Relaxed structures: Zn3SeTe2

A uniaxial stress strained Zn3SeTe2 along [001]. Positive strain is tensile. The atoms and the rest of the lattice relaxed, so that the only stress is the imposed one.

Zn3SeTe2 (I-4m2), -1.2% uniaxial strain along [001], relaxed in PBEsol:
{"group": "I-4m2", "cell": {"a": 4.217, "c": 17.477}, "sites": [["Se", "2d", 0, 0.5, 0.75], ["Te", "4f", 0, 0.5, 0.0875], ["Zn", "2b", 0, 0, 0.5], ["Zn", "4e", 0, 0, 0.175]]}

Zn3SeTe2 (I-4m2), +1.2% uniaxial strain along [001], relaxed in PBEsol:
{"group": "I-4m2", "cell": {"a": 4.181, "c": 17.901}, "sites": [["Se", "2d", 0, 0.5, 0.75], ["Te", "4f", 0, 0.5, 0.0873], ["Zn", "2b", 0, 0, 0.5], ["Zn", "4e", 0, 0, 0.1747]]}

Zn3SeTe2 (I-4m2), +2.4% uniaxial strain along [001], relaxed in PBEsol:
{"group": "I-4m2", "cell": {"a": 4.164, "c": 18.113}, "sites": [["Se", "2d", 0, 0.5, 0.75], ["Te", "4f", 0, 0.5, 0.0873], ["Zn", "2b", 0, 0, 0.5], ["Zn", "4e", 0, 0, 0.1746]]}

Zn3SeTe2 (I-4m2), +2.4% uniaxial strain along [001], other dimensions held, relaxed in PBEsol:
{"group": "I-4m2", "cell": {"a": 4.199, "c": 18.113}, "sites": [["Se", "2d", 0, 0.5, 0.75], ["Te", "4f", 0, 0.5, 0.0873], ["Zn", "2b", 0, 0, 0.5], ["Zn", "4e", 0, 0, 0.1746]]}
